Relaxed structures from a DFT study of Ru on Sr's site in SrTiO3 (Pm-3m)

They can include metastable forms and reference structures, such as a clean host or a free molecule. Learned potentials proposed many of the starting structures, and made any amorphous part.

A periodic cell (O78RuSr25Ti26, charge +1, atomic moments summing to 1 μB), relaxed in r2SCAN:
130
Lattice="11.72 3.9067 0 0 11.72 -3.9067 3.9067 0 11.72" pbc="T T T"
O 9.659 11.737 -2.142
O 7.823 9.623 -1.979
Ti 1.908 9.791 -2.003
Ti 5.82 9.755 -1.953
Ti 9.751 9.832 -1.972
O 1.921 11.716 -1.961
O 7.834 13.747 -2.013
O 2.078 7.796 -1.881
O 3.917 9.864 -1.92
O 11.713 9.909 -1.942
O 5.966 11.712 -1.895
O 11.731 13.53 -1.877
Ti 9.772 13.73 -1.929
O 2.039 2.053 0.016
Sr 3.902 3.906 0.027
Sr 7.756 3.905 0.015
O 9.88 5.529 0.006
O 1.967 5.771 0.002
O 5.838 5.916 -0.009
Sr 3.887 7.816 -0.009
Sr 11.752 7.781 0.033
Sr 7.76 7.857 0.003
O 5.885 9.707 0.003
O 1.962 9.843 0.016
O 9.731 9.913 -0.018
Sr 3.906 11.717 -0.016
Sr 7.789 11.731 0.004
Sr 11.725 11.71 0.014
O 9.739 13.53 0.009
O 9.689 7.791 1.758
Ti 1.91 1.903 1.904
O 5.799 3.91 1.899
O 7.829 5.802 1.898
Ti 5.869 5.864 1.943
O 1.867 7.813 1.874
Ti 1.948 9.744 1.892
O 3.901 9.689 1.939
Ti 9.761 9.748 1.925
O 11.713 9.678 1.93
O 5.776 11.724 1.9
Ti 9.755 13.663 1.95
O 3.927 1.874 1.997
Ti 5.847 1.945 1.957
Ti 1.954 5.83 1.954
Ti 9.787 5.83 1.97
O 3.908 5.938 1.969
O 11.733 5.977 2.019
O 5.93 7.817 2.004
Ti 5.846 9.771 1.956
O 7.805 9.832 1.988
O 7.809 13.587 2.007
O 11.717 13.768 1.961
O 2.04 3.911 2.056
O 2.032 11.724 2.067
O 9.841 11.713 2.052
O 9.802 3.907 2.21
Sr 3.909 11.721 3.825
O 1.956 1.867 3.926
O 5.909 2.011 3.908
Sr 3.912 3.889 3.883
Sr 7.787 3.914 3.907
Sr 11.731 3.9 3.891
O 5.891 5.826 3.899
O 9.749 6.003 3.907
Sr 3.914 7.776 3.853
Sr 7.804 7.818 3.887
Sr 11.717 7.813 3.894
O 9.788 9.651 3.89
O 5.793 9.816 3.927
O 13.649 9.892 3.918
Sr 7.814 11.712 3.87
Sr 11.677 11.685 3.861
O 13.71 13.55 3.933
O 9.801 13.758 3.91
O 3.904 2.061 5.835
O 9.662 3.916 5.757
O 3.9 5.726 5.825
Ti 13.664 5.84 5.801
O 5.642 7.848 5.81
O 13.543 7.825 5.763
O 7.815 9.578 5.83
Ti 9.751 9.764 5.846
O 9.599 11.718 5.775
Ti 13.597 13.57 5.791
Ti 5.85 1.973 5.862
O 5.964 3.919 5.909
O 11.72 5.754 5.877
Ti 5.839 5.901 5.852
Ti 9.754 5.876 5.85
O 7.802 6.014 5.87
O 9.912 7.821 5.946
Ti 13.671 9.726 5.856
Ti 5.891 9.829 5.874
O 11.725 9.939 5.873
O 6.19 11.727 5.873
O 11.734 13.475 5.901
Ti 9.721 13.68 5.852
O 3.915 10.185 5.978
O 13.881 11.751 6.03
O 5.789 1.906 7.831
Sr 3.923 3.947 7.765
Sr 7.79 3.916 7.786
Sr 11.668 3.905 7.753
O 9.771 5.782 7.814
O 5.846 5.909 7.813
O 13.727 5.991 7.835
Sr 7.8 7.814 7.818
Sr 11.681 7.84 7.784
Sr 3.939 7.859 7.85
O 13.685 9.625 7.815
O 5.935 9.674 7.826
O 9.746 9.837 7.807
Sr 7.803 11.719 7.849
Sr 11.65 11.689 7.832
O 9.737 13.609 7.802
O 13.792 14.001 7.822
O 13.443 3.905 9.648
O 7.823 2.16 9.732
O 5.632 3.866 9.712
Ti 13.598 5.967 9.699
O 9.629 7.799 9.701
Ti 5.874 1.917 9.781
O 9.958 3.907 9.824
O 7.807 5.677 9.755
Ti 9.715 5.847 9.76
Ti 5.822 5.854 9.772
O 11.735 6.047 9.791
O 3.916 1.538 9.891
O 13.874 7.786 9.933
Ru 14.874 3.903 11.01

A periodic cell (O78RuSr25Ti26, charge +3, atomic moments summing to 0.9 μB), relaxed in r2SCAN:
130
Lattice="11.72 3.9067 0 0 11.72 -3.9067 3.9067 0 11.72" pbc="T T T"
O 7.85 9.571 -1.981
Ti 1.899 9.783 -1.997
Ti 9.748 9.775 -1.964
O 6.067 11.716 -1.967
O 9.6 11.758 -1.994
O 7.888 13.902 -1.988
O 2.158 7.773 -1.926
O 5.705 7.795 -1.928
Ti 5.822 9.755 -1.932
O 3.951 9.91 -1.906
O 11.724 9.954 -1.941
O 1.879 11.71 -1.895
O 11.769 13.411 -1.896
Ti 9.758 13.628 -1.913
O 2.11 2.009 0.032
Sr 3.902 3.907 0.049
Sr 7.672 3.901 0.025
O 9.783 5.704 -0.035
O 1.957 5.827 0.012
O 5.912 5.845 -0.011
Sr 3.896 7.814 0
Sr 11.747 7.81 0.031
Sr 7.75 7.858 0.017
O 1.971 9.747 0.019
O 5.921 9.768 0.014
O 9.742 9.759 -0.012
Sr 3.909 11.706 0.009
Sr 7.778 11.714 0.045
Sr 11.761 11.695 0.025
O 9.78 13.859 -0.047
O 10.331 3.89 1.495
Ti 1.903 1.905 1.908
O 3.934 5.987 1.937
O 9.638 7.761 1.909
O 3.923 9.638 1.926
O 11.719 9.632 1.948
Ti 1.967 9.732 1.891
Ti 9.765 9.811 1.938
O 9.875 11.729 1.858
O 3.959 1.809 2.027
Ti 5.834 1.942 1.992
O 2.125 3.916 2
O 5.747 3.901 1.961
O 7.88 5.636 1.958
Ti 1.968 5.814 1.957
Ti 5.869 5.848 1.967
Ti 9.785 5.91 1.983
O 11.772 6.087 1.968
O 1.846 7.81 1.985
O 6.024 7.796 1.97
Ti 5.85 9.771 1.98
O 7.818 9.859 2.02
O 2.07 11.712 1.967
O 5.768 11.711 1.971
O 7.821 13.565 2.015
Ti 9.768 13.709 1.993
O 11.73 13.78 1.976
Sr 3.929 7.754 3.846
Sr 11.697 11.67 3.85
O 5.942 1.935 3.919
O 1.937 1.954 3.932
Sr 3.919 3.884 3.897
Sr 11.773 3.891 3.894
O 9.83 5.662 3.85
O 5.872 5.859 3.905
Sr 7.798 7.837 3.914
Sr 11.756 7.826 3.903
O 9.796 9.798 3.883
O 13.678 9.781 3.929
Sr 3.923 11.706 3.888
Sr 7.829 11.719 3.891
O 9.811 13.614 3.905
O 13.778 13.693 3.948
Sr 7.757 3.912 3.976
O 5.733 9.766 3.965
O 3.919 2.063 5.8
O 3.914 5.707 5.85
Ti 13.683 5.822 5.802
O 7.817 6.012 5.815
O 9.917 7.797 5.753
O 7.811 9.576 5.822
Ti 9.755 9.776 5.848
Ti 13.614 13.539 5.776
Ti 5.846 1.965 5.889
O 5.982 3.899 5.889
O 9.654 3.908 5.942
O 11.736 5.737 5.929
Ti 5.842 5.911 5.864
Ti 9.764 5.869 5.882
O 5.626 7.844 5.869
O 13.547 7.811 5.903
Ti 13.683 9.708 5.86
Ti 5.898 9.85 5.911
O 11.735 9.934 5.869
O 6.201 11.72 5.858
O 9.592 11.714 5.878
O 13.929 11.744 5.918
O 11.748 13.458 5.865
Ti 9.752 13.674 5.873
O 3.864 10.305 6.168
Sr 3.942 3.946 7.75
Sr 7.784 3.929 7.803
Sr 11.693 3.902 7.761
O 5.883 5.856 7.819
O 9.731 5.905 7.801
Sr 3.939 7.831 7.839
Sr 7.802 7.818 7.821
Sr 11.651 7.853 7.751
O 5.98 9.698 7.844
O 9.765 9.722 7.795
O 13.696 9.764 7.826
Sr 11.658 11.668 7.823
O 13.743 13.852 7.79
O 5.714 1.92 7.872
O 13.845 5.814 7.866
Sr 7.817 11.709 7.88
O 7.814 2.163 9.709
O 9.978 3.898 9.715
Ti 13.57 5.99 9.683
O 11.744 6.076 9.694
Ti 5.931 1.924 9.817
O 5.583 3.838 9.773
O 7.82 5.628 9.792
Ti 5.82 5.873 9.778
Ti 9.696 5.857 9.773
O 13.949 7.791 9.803
O 13.434 3.902 9.876
O 3.855 1.343 10.179
Ru 14.725 3.918 11.317
O 9.761 1.96 11.703

A periodic cell (O78RuSr25Ti26, charge +4), relaxed in r2SCAN:
130
Lattice="11.72 3.9067 0 0 11.72 -3.9067 3.9067 0 11.72" pbc="T T T"
O 1.759 11.745 -2.193
O 11.696 13.851 -2.162
O 1.849 7.8 -1.997
Ti 5.887 9.739 -1.954
Ti 9.762 9.665 -1.978
O 7.787 9.774 -2.019
O 5.862 11.713 -2.027
O 5.807 7.807 -1.922
Ti 2.031 9.615 -1.937
O 3.86 9.823 -1.892
O 9.811 11.72 -1.898
Ti 9.632 13.534 -1.921
O 7.79 13.733 -1.832
O 1.795 9.779 -0.07
O 9.87 13.738 -0.052
Sr 3.941 3.943 -0.039
Sr 7.779 3.886 -0.047
O 5.836 5.779 -0.013
O 1.946 5.911 -0.017
O 9.654 5.958 -0.03
Sr 3.909 7.761 0.016
Sr 7.742 7.802 -0.03
Sr 11.615 7.852 -0.041
O 9.695 9.674 -0.021
O 5.876 9.787 -0.023
Sr 7.754 11.632 0.005
Sr 11.692 11.672 0.033
Sr 3.922 11.624 0.073
Ru 11.702 3.884 0.973
O 3.798 1.828 1.678
O 1.853 3.791 1.725
O 11.761 5.68 1.683
O 9.966 3.892 1.773
O 7.772 13.628 1.752
Ti 5.82 1.92 1.877
O 3.862 5.804 1.944
Ti 1.882 5.89 1.937
O 5.851 7.752 1.885
O 3.866 9.701 1.852
O 11.688 9.732 1.89
Ti 9.716 9.786 1.945
O 1.941 11.688 1.907
O 9.724 11.689 1.863
O 5.757 3.849 1.981
O 7.806 5.724 1.965
Ti 5.762 5.826 1.964
Ti 9.624 5.94 1.977
O 1.909 7.774 1.96
O 9.799 7.764 2.012
Ti 5.814 9.726 1.981
O 7.79 9.702 1.977
Ti 1.917 9.76 2.009
O 5.825 11.683 1.988
O 11.664 13.636 2.036
Ti 9.696 13.657 1.964
Ti 2.021 2.017 2.115
O 9.835 5.715 3.84
O 1.99 1.95 3.878
O 5.652 1.864 3.857
Sr 7.744 3.912 3.943
O 5.832 5.853 3.886
Sr 3.859 7.793 3.921
Sr 7.714 7.819 3.94
O 13.617 9.621 3.858
O 5.77 9.678 3.877
O 9.789 9.795 3.877
Sr 3.856 11.644 3.936
Sr 7.775 11.626 3.867
Sr 11.674 11.712 3.912
O 9.526 13.582 3.898
O 13.701 13.676 3.869
Sr 3.911 3.969 3.971
Sr 11.655 7.861 3.976
Sr 11.675 3.848 4.18
Ti 5.815 1.927 5.732
O 13.589 11.674 5.747
O 11.639 13.628 5.715
O 5.826 3.863 5.778
O 3.876 5.843 5.826
O 7.799 5.813 5.815
O 11.71 5.824 5.836
O 9.733 7.766 5.751
O 3.857 9.612 5.824
O 7.783 9.713 5.758
Ti 9.701 9.736 5.839
Ti 13.62 9.763 5.85
O 5.905 11.712 5.753
Ti 9.727 13.642 5.841
O 3.889 1.908 5.944
O 9.73 3.864 5.904
Ti 5.823 5.853 5.865
Ti 9.741 5.856 5.867
O 5.855 7.76 5.876
O 13.659 7.772 5.885
Ti 5.79 9.749 5.918
O 11.681 9.708 5.871
O 9.704 11.687 5.893
Ti 13.647 13.648 5.917
Ti 13.662 5.856 5.989
O 3.88 11.696 7.171
Sr 7.839 11.588 7.748
Sr 11.662 11.644 7.744
O 6.002 2.022 7.776
Sr 3.862 3.907 7.778
Sr 7.822 3.938 7.765
O 5.821 5.742 7.814
O 13.626 5.799 7.821
O 9.735 5.889 7.779
Sr 7.802 7.75 7.781
Sr 3.878 7.759 7.78
Sr 11.688 7.781 7.815
O 5.962 9.685 7.776
O 9.67 9.678 7.79
O 13.669 9.813 7.79
O 13.473 13.535 7.784
O 9.883 13.7 7.805
Sr 11.684 3.886 7.855
Ti 5.857 1.902 9.544
O 3.92 2.027 9.695
O 9.701 3.879 9.696
O 13.529 3.875 9.71
O 7.769 5.864 9.739
O 11.671 5.856 9.736
O 13.621 7.796 9.673
Ti 5.852 5.752 9.788
Ti 9.768 5.841 9.762
Ti 13.686 5.783 9.84
O 15.596 9.71 9.769
O 5.847 3.838 9.956
O 7.711 1.929 10.054

A periodic cell (O36RuSr11Ti12, charge +3, atomic moments summing to 0.9 μB), relaxed in r2SCAN:
60
Lattice="3.9067 7.8133 3.9067 3.9067 3.9067 -7.8133 -3.9067 7.8133 -3.9067" pbc="T T T"
Ru 0.249 11.951 -10.763
O 0.037 10.073 -10.092
O 1.835 11.748 -9.631
Ti 2.066 13.805 -9.612
O -1.775 9.972 -7.865
O 2.088 6.016 -7.849
Sr 0.035 7.763 -7.783
O 1.771 9.674 -7.829
O 2.102 13.878 -7.817
Sr 3.969 11.719 -7.746
Sr 0.015 11.738 -7.634
O 3.885 9.75 -6
Ti -1.969 9.762 -6.004
O 1.962 11.734 -5.977
Ti 1.856 5.916 -5.813
O 1.966 7.779 -5.753
Ti 1.978 9.795 -5.802
Ti 5.88 9.819 -5.818
O 5.817 11.71 -5.807
Ti 2.034 13.667 -5.766
O 3.925 13.661 -5.772
O 3.928 5.737 -5.739
O -0.051 9.759 -5.655
O 2.077 15.702 -5.731
O 5.709 9.552 -3.952
O 1.872 5.669 -3.933
O -1.837 6.002 -3.935
Sr 0.003 7.816 -3.895
Sr 3.854 7.825 -3.873
O -2.547 9.165 -3.895
O 2.091 9.859 -3.927
Sr 3.92 11.722 -3.911
Sr 0.05 11.772 -3.9
O 1.894 13.576 -3.929
O 6.173 11.753 -2.333
O -0.038 9.719 -2.175
O 2.016 15.616 -2.206
O 1.982 7.811 -2.089
O 3.936 13.563 -2.062
O 3.932 5.892 -2.046
Ti 5.822 9.721 -2.011
Ti -1.871 5.781 -1.885
O -0.021 5.904 -1.857
Ti 2.013 5.896 -1.894
Ti 1.951 9.822 -1.913
O 3.97 9.876 -1.867
O 1.905 11.714 -1.88
O -0.018 13.631 -1.927
Ti 1.877 13.754 -1.889
O 1.95 3.855 -1.749
O 1.826 9.684 -0.056
Sr 0.015 3.92 0.008
O 2.032 5.984 -0.021
Sr 3.886 7.804 0.019
Sr 0.067 11.802 0.038
Sr 3.852 11.752 0.019
O 1.915 3.861 1.703
O 3.894 9.823 1.689
O 1.88 11.762 1.838
Ti 2.028 9.708 2.026

A periodic cell (O36RuSr11Ti12, charge +2, atomic moments summing to 1.9 μB), relaxed in r2SCAN:
60
Lattice="3.9067 7.8133 3.9067 3.9067 3.9067 -7.8133 -3.9067 7.8133 -3.9067" pbc="T T T"
O 2.135 7.775 -9.582
Sr 3.854 11.724 -7.859
O 1.979 9.858 -7.8
Sr 0.035 11.718 -7.801
O 2.022 13.573 -7.788
O 1.859 7.76 -6.041
O 1.868 15.653 -6.003
Ti 5.76 9.626 -5.921
Ti 1.917 9.763 -5.913
O 0.019 9.893 -5.866
O 0.005 13.565 -5.897
Ti 1.913 13.696 -5.897
Ti 2.002 5.833 -5.801
O 3.941 6.023 -5.759
O -1.656 7.809 -5.762
O 3.93 9.598 -5.835
Ti -1.929 9.709 -5.821
O 2.083 11.711 -5.769
O 3.952 13.791 -5.756
O 3.936 17.426 -5.796
O 2.056 3.903 -5.574
Sr 0.038 11.694 -3.958
Sr 0.022 3.922 -3.944
O 1.918 5.985 -3.895
Sr 0.006 7.809 -3.866
Sr 3.865 7.79 -3.854
O 1.951 9.649 -3.917
O -1.887 9.923 -3.871
O 5.966 10.144 -3.906
Sr 3.814 11.711 -3.905
O 6.069 13.214 -3.902
O 1.869 13.785 -3.881
Sr 3.862 15.659 -3.897
O 1.913 17.441 -3.872
O 1.798 3.867 -2.041
Ti 1.907 5.833 -1.958
Ti -1.995 5.915 -1.996
O -2.002 7.812 -2.002
Ti -1.981 9.705 -1.983
Ti 1.921 9.768 -2.006
O 3.923 9.88 -1.996
O 1.783 11.756 -2.049
O 3.947 13.516 -2.042
Ti 2.044 13.714 -1.951
O 0.027 5.955 -1.88
O 0.02 9.666 -1.929
Ti 5.873 9.832 -1.901
O 2.054 7.812 -1.828
O -1.757 11.75 -1.773
O 0.012 14.119 -1.741
Sr 3.918 7.82 -0.085
Sr 0.005 3.846 0.003
O 2.046 5.732 0.039
O 1.995 9.909 0.018
Sr 0.004 11.779 0.004
O 2.075 13.519 0.029
O 1.827 7.806 1.828
Ti 1.885 9.893 1.853
O 3.916 9.38 2.07
Ru 3.19 7.801 3.184

A periodic cell (O36RuSr11Ti12, charge +4), relaxed in HSE06:
60
Lattice="3.9067 7.8133 3.9067 3.9067 3.9067 -7.8133 -3.9067 7.8133 -3.9067" pbc="T T T"
Ti 1.917 9.877 -9.787
O 0.052 9.708 -9.695
O 2.044 11.741 -9.557
Ti 2.001 13.706 -9.559
Ru 3.292 4.645 -7.823
O 2.007 6.078 -7.803
Sr 0.048 7.843 -7.802
Sr 3.871 7.937 -7.828
O 1.958 9.678 -7.752
Sr 0.063 11.745 -7.808
O 1.899 13.878 -7.822
O 3.978 5.805 -6.217
Ti -1.896 9.859 -6.052
O 1.957 11.748 -5.961
Ti 2.007 9.85 -5.869
O 3.964 13.654 -5.893
O 0.105 5.816 -5.828
O 3.964 9.872 -5.83
O 0.053 13.699 -5.787
Ti 1.912 5.992 -5.716
O 2.02 7.828 -5.678
O -0.044 9.775 -5.719
Ti 1.918 13.692 -5.711
O 1.994 15.66 -5.656
O 6.089 11.776 -5.346
O 1.944 2.251 -3.9
Sr -0.032 4.015 -3.915
O 2.081 5.674 -3.911
O -1.808 5.874 -3.888
O -3.041 7.909 -3.907
O 5.896 9.44 -3.905
O 2.013 9.888 -3.886
Sr 0.087 11.767 -3.881
Sr 3.888 11.758 -3.885
O 2.038 13.566 -3.889
Sr 0.048 7.837 -3.847
Sr 3.872 7.867 -3.814
O 6.106 11.771 -2.461
O 1.987 7.811 -2.065
Ti 5.933 9.689 -2.091
O -0.074 9.788 -2.074
O 2.061 15.646 -2.144
O 3.983 9.841 -1.97
Ti 2.052 9.851 -2.015
O 0.056 13.614 -1.982
O 0.071 5.88 -1.919
Ti 1.898 13.797 -1.877
Ti 1.942 5.923 -1.849
O 1.976 11.69 -1.832
O 1.969 3.87 -1.659
O 0.058 1.884 -1.62
Sr 0.025 7.818 0.005
Sr 3.921 7.838 0.035
O 2.038 9.616 0.031
Sr 0.091 11.79 -0.02
O 1.984 6.112 0.076
O 1.933 3.9 1.718
Ti 1.887 9.908 1.832
O 2.019 11.723 1.844
Ti 1.981 5.767 1.973

A periodic cell (O36RuSr11Ti12, charge +3, net moment 1 μB), relaxed in HSE06:
60
Lattice="3.9067 7.8133 3.9067 3.9067 3.9067 -7.8133 -3.9067 7.8133 -3.9067" pbc="T T T"
Ti 1.855 9.828 -9.833
Ti 1.864 13.619 -9.792
O 1.894 11.725 -9.685
Sr -0.011 11.702 -7.859
Sr 3.872 7.767 -7.838
O 2.007 9.753 -7.769
O 1.958 13.687 -7.786
Sr 3.86 15.698 -7.837
O 2.489 3.898 -6.339
O -1.631 7.818 -5.888
O 1.808 7.753 -5.888
Ti 5.779 9.634 -5.937
Ti 1.961 9.795 -5.93
O 0.003 9.921 -5.901
O 2.103 11.719 -5.855
O 0.01 13.504 -5.887
Ti 1.85 13.645 -5.922
Ti 5.715 13.801 -5.94
O 3.899 13.874 -5.856
O 1.786 15.689 -5.916
Ti 1.916 5.919 -5.845
O 3.979 6.105 -5.837
O 3.922 9.569 -5.838
Ti -1.851 9.751 -5.762
O 3.973 17.361 -5.768
O 5.612 11.712 -5.721
Ru 6.886 11.743 -4.313
O 1.987 5.678 -3.973
O -1.848 5.827 -3.868
Sr -0.015 7.826 -3.853
Sr 3.833 7.797 -3.885
O -1.79 9.803 -3.869
O 1.931 9.766 -3.9
O 5.953 9.95 -3.936
Sr 0.018 11.699 -3.942
Sr 3.727 11.755 -3.873
O 5.895 13.517 -3.938
Sr 3.863 15.646 -3.91
O 1.848 13.709 -3.848
Ti 1.879 5.856 -1.961
O 2.109 7.775 -2.001
Ti 1.868 9.804 -1.997
O 3.968 10.014 -2.005
O 3.957 13.458 -1.974
O 1.732 3.826 -1.896
O -1.726 3.858 -1.914
O 0.064 5.983 -1.928
O 0.062 9.635 -1.865
Ti 5.784 9.712 -1.906
O -1.711 11.767 -1.917
O 1.749 11.762 -1.93
Ti 1.936 13.786 -1.92
O -0.046 14.208 -1.66
Sr -0.053 7.823 -0.057
O 2.04 5.88 0.031
Sr 3.879 7.802 -0.005
O 5.782 9.853 -0.013
Sr 3.841 11.765 -0.007
O 2.088 9.708 0.056
O 3.836 9.134 2.378

A periodic cell (O36RuSr11Ti12, charge +2, net moment 2 μB), relaxed in HSE06:
60
Lattice="3.9067 7.8133 3.9067 3.9067 3.9067 -7.8133 -3.9067 7.8133 -3.9067" pbc="T T T"
O 1.997 11.693 -9.662
O 0.028 9.665 -9.639
Sr 0.014 11.688 -7.855
O 1.766 13.754 -7.861
O 2.059 9.665 -7.797
O 3.924 5.76 -6.282
O 0.024 9.774 -5.999
O 1.968 11.716 -5.964
O 3.919 13.671 -6.046
Ti 1.986 9.806 -5.929
Ti 1.863 13.65 -5.872
O 0.067 5.782 -5.757
Ti 5.862 9.716 -5.761
Ti -1.851 9.775 -5.795
O 3.931 9.809 -5.781
O 0.015 13.639 -5.752
Ti 1.884 5.963 -5.727
O 1.995 7.8 -5.727
O 1.933 15.618 -5.745
O 5.964 11.716 -5.461
O 2.13 5.679 -3.952
Sr -0.033 3.941 -3.904
O -1.978 5.891 -3.909
Sr -0.017 7.819 -3.877
Sr 3.902 7.835 -3.864
O 5.908 9.482 -3.917
O -1.64 9.706 -3.907
O 1.866 9.859 -3.897
Sr 0.01 11.733 -3.896
Sr 3.826 11.728 -3.897
Ru 7.084 12.457 -3.921
O 2.064 13.577 -3.924
O 5.739 13.792 -3.919
Sr 3.869 15.645 -3.916
O 6.079 11.716 -2.418
O 1.999 7.795 -2.089
O 3.951 9.833 -2.062
O 0.023 13.624 -2.063
O 2.057 15.601 -2.092
Ti -2.026 5.934 -2.039
O 0.041 5.875 -2.043
Ti 5.852 9.684 -1.957
Ti -1.912 9.757 -1.997
Ti 1.963 9.793 -2.028
Ti 1.91 5.884 -1.863
Ti 1.877 13.729 -1.94
O 1.906 3.875 -1.838
O 0.024 9.745 -1.791
O 1.957 11.687 -1.849
O 0.023 1.742 -1.495
Sr -0.039 7.799 -0.055
Sr -0.016 11.742 -0.055
Sr 0.011 3.985 -0.018
O 1.885 6.021 0.017
Sr 3.935 7.785 0.04
O 2.159 9.583 0.038
O 5.733 9.906 -0.015
O 1.933 3.886 1.822
Ti 1.831 9.841 1.805
O 2.043 11.662 1.843

A periodic cell (O36RuSr11Ti12, charge +1, net moment 1 μB), relaxed in HSE06:
60
Lattice="3.9067 7.8133 3.9067 3.9067 3.9067 -7.8133 -3.9067 7.8133 -3.9067" pbc="T T T"
Ti 1.863 9.824 -9.845
O 1.932 11.727 -9.753
Ti 1.879 13.618 -9.824
O 0.046 9.628 -9.67
Sr 3.846 11.726 -7.861
Sr 3.878 7.74 -7.82
O 1.998 9.838 -7.767
Sr -0.024 11.704 -7.812
O 1.992 13.617 -7.777
Sr 3.868 15.702 -7.829
O 1.85 7.778 -5.97
O 5.676 11.725 -5.952
O 1.851 15.68 -5.981
Ti 1.948 5.793 -5.858
Ti 1.907 9.738 -5.938
Ti 5.768 9.666 -5.931
O 0.024 9.898 -5.865
O 0.019 13.577 -5.87
Ti 1.882 13.663 -5.927
Ti 5.759 13.782 -5.945
O 3.946 6.011 -5.777
O -1.647 7.824 -5.784
O 3.933 9.617 -5.81
Ti -1.966 9.673 -5.84
O 2.083 11.736 -5.776
O 3.934 13.832 -5.801
O 2.048 3.912 -5.615
Ru 7.062 11.71 -4.6
Sr 0.001 11.686 -3.968
O -1.862 5.747 -3.852
O 1.941 5.952 -3.878
Sr 0.003 7.799 -3.9
Sr 3.824 7.783 -3.888
O 1.938 9.704 -3.879
O -1.875 9.889 -3.86
O 5.99 10.093 -3.886
Sr 3.828 11.715 -3.924
O 5.995 13.345 -3.884
O 1.897 13.778 -3.861
Sr 3.852 15.649 -3.915
O 1.901 17.473 -3.86
O 1.8 3.874 -2.012
Ti 1.86 5.815 -1.979
Ti 1.872 9.755 -2.01
O 3.936 9.896 -1.988
O 1.788 11.782 -2.011
O 3.938 13.537 -1.99
Ti 1.964 13.713 -1.987
O 0.038 5.96 -1.895
O 0.028 9.685 -1.901
Ti 5.807 9.803 -1.93
O -1.776 3.864 -1.803
O 2.052 7.83 -1.849
O -1.782 11.771 -1.815
O 0.014 14.09 -1.795
Sr 3.878 7.806 -0.083
O 2.009 5.758 0.038
O 2.015 9.884 0.041
Sr 3.89 11.742 -0.047
O 3.92 9.36 2.109

A periodic cell (O36RuSr11Ti12), relaxed in HSE06:
60
Lattice="3.9067 7.8133 3.9067 3.9067 3.9067 -7.8133 -3.9067 7.8133 -3.9067" pbc="T T T"
O 0.021 9.685 -9.634
O 2.021 11.697 -9.648
Sr 0.008 11.695 -7.851
Ru 3.139 4.685 -7.82
O 2.069 9.654 -7.808
O 1.787 13.757 -7.846
O 3.933 5.79 -6.174
O 0.031 9.763 -5.988
O 1.967 11.712 -5.964
O 3.917 13.649 -6.037
Ti 1.968 9.774 -5.921
Ti 1.92 13.667 -5.887
Ti 1.908 5.892 -5.802
Ti -1.928 9.734 -5.821
Ti 5.885 9.749 -5.787
O 3.929 9.784 -5.775
O 0.032 5.811 -5.716
O 1.996 7.801 -5.72
O 0.014 13.657 -5.746
O 1.959 15.601 -5.739
O 5.944 11.698 -5.551
O 1.837 2.084 -3.901
O 2.115 5.708 -3.939
O -1.994 5.908 -3.909
Sr 0.009 7.804 -3.904
Sr 3.904 7.823 -3.885
O 5.906 9.489 -3.901
O -1.66 9.712 -3.912
O 1.874 9.865 -3.894
Sr 0.02 11.718 -3.92
Sr 3.871 11.722 -3.908
O 2.075 13.562 -3.908
O 5.632 13.884 -3.91
Sr 3.872 15.653 -3.92
O 5.954 11.698 -2.253
O 0.037 5.862 -2.053
O 1.985 7.799 -2.079
O 0.023 13.604 -2.072
O 2.039 15.608 -2.091
Ti -2.007 5.919 -2.041
Ti -1.945 9.748 -2.025
Ti 5.871 9.748 -1.992
Ti 1.96 9.766 -2.002
O 3.937 9.785 -2.047
Ti 1.94 5.849 -1.899
Ti 1.906 13.696 -1.947
O 1.949 3.902 -1.838
O 0.032 9.751 -1.805
O 1.974 11.694 -1.837
O 0.034 1.867 -1.655
Sr 0.009 3.948 -0.015
O 1.879 6.01 0.021
Sr -0.018 7.8 -0.033
Sr 3.934 7.799 0.022
O 2.126 9.598 0.035
Sr -0.001 11.709 -0.037
Sr 3.887 11.738 0
O 1.951 3.885 1.831
O 2.014 11.69 1.811
Ti 1.913 9.814 1.882

A periodic cell (O36RuSr11Ti12, charge -1, net moment 1 μB), relaxed in HSE06:
60
Lattice="3.9067 7.8133 3.9067 3.9067 3.9067 -7.8133 -3.9067 7.8133 -3.9067" pbc="T T T"
O -0.007 9.768 -9.66
Sr -0.017 11.715 -7.854
Sr 3.869 7.831 -7.795
O 1.971 9.784 -7.768
O 1.988 13.656 -7.781
Sr 3.886 15.622 -7.821
O 1.86 5.932 -7.746
Ti 1.952 5.815 -5.94
Ti -1.999 9.747 -5.879
Ti 1.91 9.749 -5.917
O 0.015 9.777 -5.873
O 3.926 9.792 -5.85
Ti 1.959 13.653 -5.946
O 2.003 15.617 -5.851
O 0.001 5.85 -5.834
O 3.914 5.88 -5.78
O 1.974 7.829 -5.808
O 5.825 7.827 -5.813
O 1.955 11.731 -5.799
O 3.908 13.637 -5.83
O 5.777 15.627 -5.801
O 1.901 3.9 -5.749
O -1.844 7.807 -5.698
O 5.86 11.727 -5.737
Sr 3.883 7.804 -3.978
Sr -0.004 11.722 -3.962
O 1.911 5.869 -3.864
Sr 0.003 7.792 -3.923
O 5.788 9.71 -3.855
O 1.932 9.78 -3.877
Sr 3.914 11.705 -3.933
Sr 3.881 15.626 -3.946
O -1.842 5.764 -3.832
O -1.828 9.861 -3.843
O 1.901 13.716 -3.83
Ti 5.883 9.812 -2.058
Ti 1.906 5.812 -2.021
Ti -2.013 5.889 -2.027
O 3.925 5.874 -2.001
Ti -2.006 9.714 -2.042
Ti 1.914 9.775 -2.013
O 3.903 9.753 -1.967
Ti 1.958 13.647 -1.974
O 2.019 3.921 -1.943
O 0.024 5.8 -1.865
O -1.853 7.813 -1.895
O 1.91 7.821 -1.947
O 0.032 9.821 -1.88
O 1.998 11.717 -1.933
O 0.015 13.572 -1.751
O -0.009 2.137 -1.736
Sr 3.905 7.809 -0.427
Sr 3.89 11.698 -0.053
Sr 0.005 7.8 -0.036
O 2.046 5.883 0.064
O 5.775 9.711 0.091
O 2.022 9.755 0.078
Ti 1.944 5.812 1.927
Ti 1.949 9.81 1.946
Ru 3.959 7.859 2.367
